Relaxed structures: YRuSi

Films of YRuSi with (010) faces were cut to different thicknesses. Each has the bulk's composition, and bare surfaces. The in-plane lattice was held at the bulk's, and all atoms relaxed.

YRuSi (Pnma), relaxed in r2SCAN (VASP):
{"group": "Pnma", "cell": {"a": 6.999, "b": 4.323, "c": 7.083}, "sites": [["Ru", "4c", 0.1523, 0.75, 0.5674], ["Si", "4c", 0.1945, 0.25, 0.3944], ["Y", "4c", 0.0139, 0.25, 0.813]]}

YRuSi (Pnma), relaxed in PBEsol (VASP):
{"group": "Pnma", "cell": {"a": 6.937, "b": 4.297, "c": 7.016}, "sites": [["Ru", "4c", 0.1526, 0.75, 0.5672], ["Si", "4c", 0.1954, 0.25, 0.3931], ["Y", "4c", 0.0149, 0.25, 0.8142]]}

The (010) surface of YRuSi (Pnma), 4.3 Å film, relaxed in r2SCAN (VASP):
12
Lattice="7.081 0 0 0 6.9991 0 0 0 15.1496" pbc="T T F"
Y 5.995 0.151 6.356
Y 4.627 3.65 6.356
Si 2.393 1.051 6.475
Si 1.147 4.55 6.475
Ru 0.567 2.325 7.053
Ru 2.974 5.824 7.053
Ru 4.107 1.175 8.096
Ru 6.514 4.675 8.096
Si 5.934 2.449 8.675
Si 4.688 5.948 8.675
Y 2.454 3.349 8.793
Y 1.086 6.848 8.793

The (010) surface of YRuSi (Pnma), 4.3 Å film, relaxed in PBEsol (VASP):
12
Lattice="7.0162 0 0 0 6.937 0 0 0 15.1496" pbc="T T F"
Y 5.868 0.137 6.401
Si 2.42 1.075 6.431
Y 4.657 3.605 6.401
Si 1.088 4.544 6.431
Ru 0.541 2.303 6.998
Ru 2.967 5.771 6.998
Ru 4.049 1.166 8.152
Ru 6.475 4.634 8.152
Si 5.928 2.393 8.719
Y 2.36 3.332 8.748
Si 4.596 5.862 8.719
Y 1.149 6.8 8.748

The (010) surface of YRuSi (Pnma), 6.4 Å film, relaxed in r2SCAN (VASP):
18
Lattice="7.081 0 0 0 6.9991 0 0 0 17.2992" pbc="T T F"
Y 5.765 0.223 6.401
Y 4.857 3.723 6.401
Si 2.798 1.31 6.541
Si 0.742 4.809 6.541
Ru 0.589 2.428 6.651
Ru 2.951 5.927 6.651
Ru 4.116 1.004 8.65
Si 6.341 2.106 8.65
Y 2.226 3.371 8.65
Ru 6.506 4.504 8.65
Si 4.281 5.606 8.65
Y 1.315 6.871 8.65
Ru 0.589 2.428 10.649
Ru 2.951 5.927 10.649
Si 2.798 1.31 10.759
Si 0.742 4.809 10.759
Y 5.765 0.223 10.898
Y 4.857 3.723 10.898

The (010) surface of YRuSi (Pnma), 6.4 Å film, relaxed in PBEsol (VASP):
18
Lattice="7.0162 0 0 0 6.937 0 0 0 17.2992" pbc="T T F"
Y 5.71 0.207 6.424
Y 4.815 3.675 6.424
Si 2.746 1.303 6.544
Si 0.763 4.771 6.544
Ru 0.555 2.404 6.673
Ru 2.953 5.872 6.673
Ru 4.047 1.018 8.65
Si 6.255 2.091 8.65
Y 2.221 3.34 8.65
Ru 6.477 4.487 8.65
Si 4.269 5.559 8.65
Y 1.287 6.808 8.65
Ru 0.555 2.404 10.626
Ru 2.953 5.872 10.626
Si 2.746 1.303 10.755
Si 0.763 4.771 10.755
Y 5.71 0.207 10.875
Y 4.815 3.675 10.875

The (010) surface of YRuSi (Pnma), 8.6 Å film, relaxed in r2SCAN (VASP):
24
Lattice="7.081 0 0 0 6.9991 0 0 0 19.4487" pbc="T T F"
Y 5.77 0.197 6.419
Y 4.852 3.697 6.419
Si 2.76 1.297 6.532
Si 0.78 4.796 6.532
Ru 0.581 2.413 6.647
Ru 2.959 5.912 6.647
Ru 4.053 1.033 8.613
Si 6.334 2.125 8.634
Ru 6.569 4.533 8.613
Si 4.288 5.625 8.634
Y 2.22 3.399 8.664
Y 1.321 6.898 8.664
Y 5.76 0.101 10.784
Si 2.793 1.374 10.815
Ru 0.512 2.467 10.835
Y 4.861 3.6 10.784
Si 0.747 4.874 10.815
Ru 3.028 5.966 10.835
Ru 4.122 1.087 12.802
Ru 6.5 4.586 12.802
Si 6.301 2.203 12.917
Si 4.321 5.703 12.917
Y 2.229 3.302 13.03
Y 1.311 6.802 13.03

The (010) surface of YRuSi (Pnma), 8.6 Å film, relaxed in PBEsol (VASP):
24
Lattice="7.0162 0 0 0 6.937 0 0 0 19.4487" pbc="T T F"
Y 5.714 0.196 6.446
Y 4.81 3.664 6.446
Si 2.722 1.287 6.541
Si 0.787 4.756 6.541
Ru 0.552 2.385 6.674
Ru 2.956 5.854 6.674
Ru 4.005 1.03 8.627
Ru 6.519 4.499 8.627
Si 6.26 2.101 8.655
Y 2.213 3.363 8.661
Si 4.265 5.569 8.655
Y 1.295 6.831 8.661
Y 5.721 0.106 10.788
Si 2.751 1.368 10.793
Ru 0.497 2.438 10.821
Y 4.803 3.574 10.788
Si 0.757 4.836 10.793
Ru 3.011 5.907 10.821
Ru 4.06 1.083 12.775
Ru 6.464 4.552 12.775
Si 6.23 2.181 12.908
Si 4.295 5.65 12.908
Y 2.206 3.273 13.002
Y 1.302 6.741 13.002
